Crystal record: TaNb2W8 (C2/m)

The starting structure is a calculated one from the Alexandria database (agm005901068).

Method
Structure relaxed by r2SCAN in our DFT code. Also run on that structure: the hybrid HSE06 (our DFT code). Relaxed separately: PBEsol (our DFT code) and the machine-learned potential PET-MAD-S 1.6.

Computing times, on virtual CPUs of a shared AMD EPYC server
Method | k-points | One run
r2SCAN (our DFT code) | 11×5×11 | 2.4 min on 2 CPUs
r2SCAN (VASP) | 11×5×11 | not given
PBEsol (our DFT code) | 11×5×11 | 2.7 min on 1 CPU
r2SCAN+rVV10 (our DFT code) | 11×5×11 | 1.8 min on 2 CPUs
HSE06 (our DFT code) | 10×5×10 | 85 s on 16 CPUs
HSEsol (our DFT code) | 10×5×10 | 73 s on 16 CPUs
PET-MAD-S 1.6 | n/a | under 1 s on 1 CPU
One run is the wall time to compute the 11-atom cell from scratch, at fixed geometry with those k-points, plus any analysis of its bands, orbitals and charges, which differs between methods.

HSE06 tends to make a metal's bands too wide and its moments too large, so a GGA is often nearer to measurement. The density of states is a broadened average over interpolated bands, and can be 20% or more from the value at the Fermi level itself.

Structure
The crystal is monoclinic (C2/m). Its primitive cell in extended XYZ format, in Å:
11
Lattice="0 3.193 0 -1.8763 0 6.9069 8.1648 -1.5965 0.0018" pbc="T T T"
Nb 3.779 0 2.492
Nb 2.51 1.596 4.416
Ta 0 0 0
W 0.608 0 3.121
W 5.681 1.596 3.788
W 1.242 0 6.289
W 5.046 1.596 0.62
W 4.404 0 5.663
W 1.885 1.596 1.246
W 6.901 0 1.912
W -0.612 1.596 4.996

Stability
At 0 K, PBEsol finds no imaginary vibration at the zone centre.

Properties
Formation energy (eV/atom): r2SCAN gives −0.065, PBEsol gives −0.070, PET-MAD-S 1.6 gives −0.044
Volume per atom (Å³): r2SCAN gives 16.37, PBEsol gives 16.10, PET-MAD-S 1.6 gives 16.47
Bulk modulus (GPa): PBEsol gives 285, PET-MAD-S 1.6 gives 202
Density of states within 0.4 eV of E_F (states/eV per atom): r2SCAN gives 0.41, HSE06 gives 0.35, PBEsol gives 0.43
Shear modulus (GPa): PBEsol gives 129, PET-MAD-S 1.6 gives 100
Debye temperature from elasticity (K): PBEsol gives 361, PET-MAD-S 1.6 gives 318
Highest phonon at Γ (cm⁻¹): PBEsol gives 268, PET-MAD-S 1.6 gives 225

It has no band gap in r2SCAN. It has none in HSE06 or HSEsol either.